Relaxed structures: Hf2TiN2

In Hf2TiN2, one N atom in 12 (next to 5 Hf and 1 Ti) was replaced by C, O or S. All runs used one cell of 30 atoms, in which the atoms and the lattice relaxed.

Hf2TiN2 (C2/m), relaxed in optPBE-vdW (VASP):
{"group": "C2/m", "cell": {"a": 10.098, "b": 4.622, "c": 6.197, "beta": 113.81}, "sites": [["Hf", "4i", 0.0173, 0, 0.2642], ["Hf", "4i", 0.1733, 0.5, 0.1015], ["N", "4i", 0.0057, 0.5, 0.2504], ["N", "4i", 0.1694, 0, 0.0851], ["Ti", "4i", 0.1476, 0.5, 0.6013]]}

Hf2TiN2 (C2/m), relaxed in r2SCAN+D3(BJ)-ATM (our DFT code):
{"group": "C2/m", "cell": {"a": 10.027, "b": 4.604, "c": 6.137, "beta": 114.1}, "sites": [["Hf", "4i", 0.0184, 0, 0.2663], ["Hf", "4i", 0.1744, 0.5, 0.1046], ["N", "4i", 0.0056, 0.5, 0.2503], ["N", "4i", 0.1695, 0, 0.0854], ["Ti", "4i", 0.1474, 0.5, 0.6027]]}

C substituting for N (next to 5 Hf and 1 Ti) in Hf2TiN2 (C2/m), 1 in 12, relaxed in r2SCAN (our DFT code):
30
Lattice="2.4935 0 -5.6426 -5.0361 -6.9285 0.014 -5.0361 6.9285 0.014" pbc="T T T"
N -1.046 -2.307 -5.153
N -1.046 2.307 -5.153
Hf -6.094 -2.286 -5.054
C -6.081 0 -5.134
Hf -6.094 2.286 -5.054
Hf -1.046 0 -5.047
N -3.118 -4.612 -4.214
N -3.097 0 -4.21
N -3.118 4.612 -4.214
Hf -3.016 -2.306 -4.132
Hf -8.062 0 -4.125
Hf -3.016 2.306 -4.132
Ti -5.019 -4.608 -3.383
Ti -5.008 0 -3.36
Ti -5.019 4.608 -3.383
Ti -2.564 -4.618 -2.236
Ti -2.559 0 -2.234
Ti -2.564 4.618 -2.236
Hf -4.557 -2.306 -1.48
Hf 0.462 0 -1.505
Hf -4.557 2.306 -1.48
N -4.471 -4.61 -1.409
N -4.453 0 -1.381
N -4.471 4.61 -1.409
Hf -1.489 -2.31 -0.576
Hf -1.489 2.31 -0.576
N -6.525 -2.319 -0.464
Hf -6.534 0 -0.545
N -1.507 0 -0.477
N -6.525 2.319 -0.464

C substituting for N (next to 5 Hf and 1 Ti) in Hf2TiN2 (C2/m), 1 in 12, relaxed in PBEsol (our DFT code):
30
Lattice="2.4566 0 -5.6377 -5.002 -6.8554 -0.0038 -5.002 6.8554 -0.0038" pbc="T T T"
N -1.056 -2.282 -5.156
C -6.059 0 -5.157
N -1.056 2.282 -5.156
Hf -6.073 -2.27 -5.105
Hf -1.062 0 -5.086
Hf -6.073 2.27 -5.105
N -3.119 -4.565 -4.213
Hf -3.017 -2.282 -4.169
Hf -8.027 0 -4.174
N -3.104 0 -4.212
Hf -3.017 2.282 -4.169
N -3.119 4.565 -4.213
Ti -5.007 -4.559 -3.391
Ti -4.996 0 -3.372
Ti -5.007 4.559 -3.391
Ti -2.546 -4.567 -2.258
Ti -2.539 0 -2.257
Ti -2.546 4.567 -2.258
Hf -4.526 -2.283 -1.474
Hf 0.458 0 -1.483
Hf -4.526 2.283 -1.474
N -4.437 -4.565 -1.438
N -4.419 0 -1.417
N -4.437 4.565 -1.438
N -6.486 -2.292 -0.492
Hf -1.475 -2.285 -0.55
Hf -6.483 0 -0.546
N -1.497 0 -0.486
N -6.486 2.292 -0.492
Hf -1.475 2.285 -0.55

C substituting for N (next to 5 Hf and 1 Ti) in Hf2TiN2 (C2/m), 1 in 12, relaxed in optPBE-vdW (VASP):
30
Lattice="2.4955 0 -5.6895 -5.0595 -6.94 0.0056 -5.0595 6.94 0.0056" pbc="T T T"
N -1.061 -2.31 -5.204
C -6.119 0 -5.191
N -1.061 2.31 -5.204
Hf -6.131 -2.294 -5.121
Hf -1.061 0 -5.11
Hf -6.131 2.294 -5.121
N -3.14 -4.621 -4.256
N -3.122 0 -4.254
N -3.14 4.621 -4.256
Hf -3.041 -2.31 -4.183
Hf -8.109 0 -4.182
Hf -3.041 2.31 -4.183
Ti -5.057 -4.616 -3.413
Ti -5.044 0 -3.395
Ti -5.057 4.616 -3.413
Ti -2.573 -4.624 -2.269
Ti -2.566 0 -2.268
Ti -2.573 4.624 -2.269
Hf -4.578 -2.31 -1.493
Hf 0.465 0 -1.509
Hf -4.578 2.31 -1.493
N -4.493 -4.619 -1.428
N -4.474 0 -1.405
N -4.493 4.619 -1.428
Hf -1.495 -2.314 -0.569
Hf -6.562 0 -0.552
Hf -1.495 2.314 -0.569
N -6.556 -2.321 -0.477
N -1.512 0 -0.481
N -6.556 2.321 -0.477

C substituting for N (next to 5 Hf and 1 Ti) in Hf2TiN2 (C2/m), 1 in 12, relaxed in HSE06 (our DFT code):
30
Lattice="2.4974 0 -5.6115 -5.0277 -6.9519 0.0211 -5.0277 6.9519 0.0211" pbc="T T T"
N -1.031 -2.315 -5.114
C -6.06 0 -5.09
N -1.031 2.315 -5.114
Hf -6.077 -2.292 -5.003
Hf -1.036 0 -4.999
Hf -6.077 2.292 -5.003
N -3.109 -4.628 -4.17
N -3.087 0 -4.165
N -3.109 4.628 -4.17
Hf -3.005 -2.314 -4.098
Hf -8.042 0 -4.085
Hf -3.005 2.314 -4.098
Ti -5.001 -4.625 -3.366
Ti -5.001 4.625 -3.366
Ti -4.99 0 -3.341
Ti -2.56 -4.634 -2.209
Ti -2.557 0 -2.204
Ti -2.56 4.634 -2.209
Hf -4.548 -2.315 -1.469
Hf 0.462 0 -1.503
Hf -4.548 2.315 -1.469
N -4.458 -4.626 -1.408
N -4.441 0 -1.378
N -4.458 4.626 -1.408
Hf -1.485 -2.318 -0.583
Hf -1.485 2.318 -0.583
N -6.519 -2.327 -0.458
Hf -6.523 0 -0.542
N -1.51 0 -0.477
N -6.519 2.327 -0.458

O substituting for N (next to 5 Hf and 1 Ti) in Hf2TiN2 (C2/m), 1 in 12, relaxed in r2SCAN (our DFT code):
30
Lattice="2.4998 0 -5.615 -5.0254 -6.929 0.0243 -5.0254 6.929 0.0243" pbc="T T T"
N -1.036 -2.306 -5.119
O -6.064 0 -5.117
N -1.036 2.306 -5.119
Hf -6.053 -2.371 -4.96
Hf -1.028 0 -5.002
Hf -6.053 2.371 -4.96
N -3.083 -4.619 -4.188
N -3.103 0 -4.196
N -3.083 4.619 -4.188
Hf -3.012 -2.305 -4.095
Hf -8.052 0 -4.051
Hf -3.012 2.305 -4.095
Ti -4.991 -4.628 -3.352
Ti -4.99 0 -3.352
Ti -4.991 4.628 -3.352
Ti -2.555 -4.618 -2.206
Ti -2.556 0 -2.21
Ti -2.555 4.618 -2.206
Hf -4.549 -2.314 -1.471
Hf 0.453 0 -1.549
Hf -4.549 2.314 -1.471
N -4.449 -4.625 -1.365
N -4.464 0 -1.389
N -4.449 4.625 -1.365
Hf -1.489 -2.308 -0.586
Hf -6.488 0 -0.6
Hf -1.489 2.308 -0.586
N -1.488 0 -0.466
N -6.525 -2.3 -0.441
N -6.525 2.3 -0.441

O substituting for N (next to 5 Hf and 1 Ti) in Hf2TiN2 (C2/m), 1 in 12, relaxed in PBEsol (our DFT code):
30
Lattice="2.4568 0 -5.6138 -4.9947 -6.85 -0.0005 -4.9947 6.85 -0.0005" pbc="T T T"
N -1.054 -2.28 -5.126
O -6.049 0 -5.139
Hf -1.058 0 -5.054
N -1.054 2.28 -5.126
Hf -6.051 -2.337 -5.044
Hf -6.051 2.337 -5.044
N -3.095 -4.566 -4.197
N -3.109 0 -4.201
N -3.095 4.566 -4.197
Hf -3.025 -2.28 -4.145
Hf -8.04 0 -4.135
Hf -3.025 2.28 -4.145
Ti -4.987 -4.575 -3.371
Ti -4.987 0 -3.369
Ti -4.987 4.575 -3.371
Ti -2.539 -4.569 -2.238
Ti -2.544 0 -2.239
Ti -2.539 4.569 -2.238
Hf -4.517 -2.288 -1.468
Hf 0.465 0 -1.508
Hf -4.517 2.288 -1.468
N -4.424 -4.569 -1.409
N -4.434 0 -1.425
N -4.424 4.569 -1.409
Hf -1.475 -2.283 -0.558
Hf -6.442 0 -0.585
Hf -1.475 2.283 -0.558
N -6.487 -2.276 -0.484
N -1.485 0 -0.488
N -6.487 2.276 -0.484

O substituting for N (next to 5 Hf and 1 Ti) in Hf2TiN2 (C2/m), 1 in 12, relaxed in optPBE-vdW (VASP):
30
Lattice="2.4991 0 -5.6648 -5.0504 -6.9377 0.0128 -5.0504 6.9377 0.0128" pbc="T T T"
N -1.054 -2.309 -5.172
O -6.11 0 -5.183
N -1.054 2.309 -5.172
Hf -1.05 0 -5.07
Hf -6.098 -2.372 -5.043
Hf -6.098 2.372 -5.043
N -3.11 -4.625 -4.237
Hf -3.044 -2.308 -4.152
N -3.127 0 -4.241
Hf -3.044 2.308 -4.152
N -3.11 4.625 -4.237
Hf -8.112 0 -4.125
Ti -5.031 -4.633 -3.389
Ti -5.032 0 -3.385
Ti -5.031 4.633 -3.389
Ti -2.563 -4.626 -2.244
Ti -2.568 0 -2.245
Ti -2.563 4.626 -2.244
Hf 0.461 0 -1.551
Hf -4.568 -2.318 -1.485
Hf -4.568 2.318 -1.485
N -4.474 -4.63 -1.392
N -4.487 0 -1.41
N -4.474 4.63 -1.392
Hf -1.494 -2.312 -0.579
Hf -6.517 0 -0.597
Hf -1.494 2.312 -0.579
N -6.556 -2.304 -0.46
N -1.496 0 -0.476
N -6.556 2.304 -0.46

O substituting for N (next to 5 Hf and 1 Ti) in Hf2TiN2 (C2/m), 1 in 12, relaxed in HSE06 (our DFT code):
30
Lattice="2.5045 0 -5.5853 -5.0201 -6.9469 0.0307 -5.0201 6.9469 0.0307" pbc="T T T"
N -1.021 -2.312 -5.084
O -6.041 0 -5.073
N -1.021 2.312 -5.084
Hf -1.02 0 -4.961
Hf -6.041 -2.378 -4.909
Hf -6.041 2.378 -4.909
N -3.099 0 -4.156
N -3.079 -4.631 -4.147
Hf -2.999 -2.31 -4.062
Hf -2.999 2.31 -4.062
N -3.079 4.631 -4.147
Hf -8.034 0 -4.012
Ti -4.976 -4.641 -3.335
Ti -4.973 0 -3.336
Ti -4.976 4.641 -3.335
Ti -2.555 -4.629 -2.18
Ti -2.553 0 -2.185
Ti -2.555 4.629 -2.18
Hf -4.547 -2.319 -1.461
Hf 0.453 0 -1.54
Hf -4.547 2.319 -1.461
N -4.439 -4.636 -1.363
N -4.453 0 -1.39
N -4.439 4.636 -1.363
Hf -1.488 -2.314 -0.593
Hf -6.481 0 -0.604
Hf -1.488 2.314 -0.593
N -1.494 0 -0.466
N -6.526 -2.306 -0.433
N -6.526 2.306 -0.433

S substituting for N (next to 5 Hf and 1 Ti) in Hf2TiN2 (C2/m), 1 in 12, relaxed in r2SCAN (our DFT code):
30
Lattice="2.5217 0 -5.652 -5.0973 -6.9983 0.0126 -5.0973 6.9983 0.0126" pbc="T T T"
N -1.065 -2.295 -5.154
S -6.16 0 -5.21
N -1.065 2.295 -5.154
Hf -1.075 -4.519 -5.039
Hf -1.043 0 -5.025
Hf -1.075 4.519 -5.039
N -3.148 -4.648 -4.218
N -3.103 0 -4.223
N -3.148 4.648 -4.218
Hf -3.074 -2.324 -4.137
Hf -8.301 0 -4.119
Hf -3.074 2.324 -4.137
Ti -5.064 -4.668 -3.392
Ti -5.064 4.668 -3.392
Ti -4.973 0 -3.303
Ti -2.611 -4.658 -2.221
Ti -2.588 0 -2.227
Ti -2.611 4.658 -2.221
Hf 0.324 0 -1.67
Hf -4.603 -2.341 -1.48
Hf -4.603 2.341 -1.48
N -4.536 -4.636 -1.402
N -4.454 0 -1.359
N -4.536 4.636 -1.402
Hf -1.51 -2.35 -0.588
Hf -6.463 0 -0.608
Hf -1.51 2.35 -0.588
N -6.606 -2.335 -0.47
N -1.553 0 -0.482
N -6.606 2.335 -0.47

S substituting for N (next to 5 Hf and 1 Ti) in Hf2TiN2 (C2/m), 1 in 12, relaxed in PBEsol (our DFT code):
30
Lattice="2.4794 0 -5.6483 -5.0642 -6.921 -0.0107 -5.0642 6.921 -0.0107" pbc="T T T"
N -1.08 -2.268 -5.159
S -6.142 0 -5.215
N -1.08 2.268 -5.159
Hf -1.1 -4.471 -5.099
Hf -1.068 0 -5.072
Hf -1.1 4.471 -5.099
N -3.158 -4.596 -4.226
Hf -3.082 -2.298 -4.185
Hf -8.285 0 -4.182
N -3.109 0 -4.23
Hf -3.082 2.298 -4.185
N -3.158 4.596 -4.226
Ti -5.058 -4.613 -3.407
Ti -5.058 4.613 -3.407
Ti -4.958 0 -3.321
Ti -2.597 -4.607 -2.252
Ti -2.567 0 -2.256
Ti -2.597 4.607 -2.252
Hf 0.34 0 -1.625
Hf -4.571 -2.311 -1.477
Hf -4.571 2.311 -1.477
N -4.506 -4.587 -1.44
N -4.421 0 -1.396
N -4.506 4.587 -1.44
Hf -1.495 -2.322 -0.559
Hf -6.42 0 -0.604
Hf -1.495 2.322 -0.559
N -6.568 -2.309 -0.51
N -1.543 0 -0.496
N -6.568 2.309 -0.51

S substituting for N (next to 5 Hf and 1 Ti) in Hf2TiN2 (C2/m), 1 in 12, relaxed in optPBE-vdW (VASP):
30
Lattice="2.5236 0 -5.7017 -5.1242 -7.0109 0.0025 -5.1242 7.0109 0.0025" pbc="T T T"
S -6.205 0 -5.262
N -1.083 -2.296 -5.208
N -1.083 2.296 -5.208
Hf -1.094 -4.521 -5.11
Hf -1.062 0 -5.092
Hf -1.094 4.521 -5.11
N -3.174 -4.656 -4.266
N -3.129 0 -4.273
N -3.174 4.656 -4.266
Hf -3.106 -2.327 -4.195
Hf -8.369 0 -4.18
Hf -3.106 2.327 -4.195
Ti -5.106 -4.675 -3.426
Ti -5.106 4.675 -3.426
Ti -5.006 0 -3.337
Ti -2.624 -4.665 -2.257
Ti -2.595 0 -2.264
Ti -2.624 4.665 -2.257
Hf 0.328 0 -1.674
Hf -4.624 -2.343 -1.495
Hf -4.624 2.343 -1.495
N -4.562 -4.645 -1.424
N -4.475 0 -1.382
N -4.562 4.645 -1.424
Hf -1.514 -2.353 -0.579
Hf -6.494 0 -0.618
Hf -1.514 2.353 -0.579
N -6.641 -2.339 -0.486
N -1.559 0 -0.486
N -6.641 2.339 -0.486

S substituting for N (next to 5 Hf and 1 Ti) in Hf2TiN2 (C2/m), 1 in 12, relaxed in r2SCAN+D3(BJ)-ATM (our DFT code):
30
Lattice="2.5159 0 -5.6371 -5.0855 -6.9816 0.0126 -5.0855 6.9816 0.0126" pbc="T T T"
S -6.147 0 -5.198
N -1.063 -2.289 -5.14
N -1.063 2.289 -5.14
Hf -1.07 -4.51 -5.022
Hf -1.04 0 -5.01
Hf -1.07 4.51 -5.022
N -3.141 -4.638 -4.207
N -3.097 0 -4.212
N -3.141 4.638 -4.207
Hf -3.066 -2.319 -4.124
Hf -8.28 0 -4.106
Hf -3.066 2.319 -4.124
Ti -5.054 -4.657 -3.382
Ti -5.054 4.657 -3.382
Ti -4.964 0 -3.294
Ti -2.604 -4.647 -2.215
Ti -2.58 0 -2.222
Ti -2.604 4.647 -2.215
Hf 0.323 0 -1.668
Hf -4.593 -2.335 -1.478
Hf -4.593 2.335 -1.478
N -4.526 -4.626 -1.398
N -4.443 0 -1.356
N -4.526 4.626 -1.398
Hf -1.508 -2.344 -0.59
Hf -6.451 0 -0.611
Hf -1.508 2.344 -0.59
N -6.591 -2.33 -0.468
N -1.549 0 -0.48
N -6.591 2.33 -0.468

S substituting for N (next to 5 Hf and 1 Ti) in Hf2TiN2 (C2/m), 1 in 12, relaxed in HSE06 (our DFT code):
30
Lattice="2.5261 0 -5.6236 -5.0908 -7.0134 0.0194 -5.0908 7.0134 0.0194" pbc="T T T"
S -6.139 0 -5.179
N -1.048 -2.302 -5.119
N -1.048 2.302 -5.119
Hf -1.067 -4.534 -4.993
Hf -1.038 0 -4.99
Hf -1.067 4.534 -4.993
N -3.144 -4.658 -4.176
N -3.096 0 -4.182
N -3.144 4.658 -4.176
Hf -3.061 -2.328 -4.106
Hf -8.274 0 -4.08
Hf -3.061 2.328 -4.106
Ti -5.048 -4.68 -3.375
Ti -5.048 4.68 -3.375
Ti -4.956 0 -3.287
Ti -2.612 -4.668 -2.193
Ti -2.584 0 -2.201
Ti -2.612 4.668 -2.193
Hf 0.321 0 -1.665
Hf -4.599 -2.345 -1.47
Hf -4.599 2.345 -1.47
N -4.524 -4.646 -1.4
N -4.441 0 -1.359
N -4.524 4.646 -1.4
Hf -1.508 -2.355 -0.596
Hf -6.455 0 -0.608
Hf -1.508 2.355 -0.596
N -6.606 -2.342 -0.463
N -1.556 0 -0.478
N -6.606 2.342 -0.463
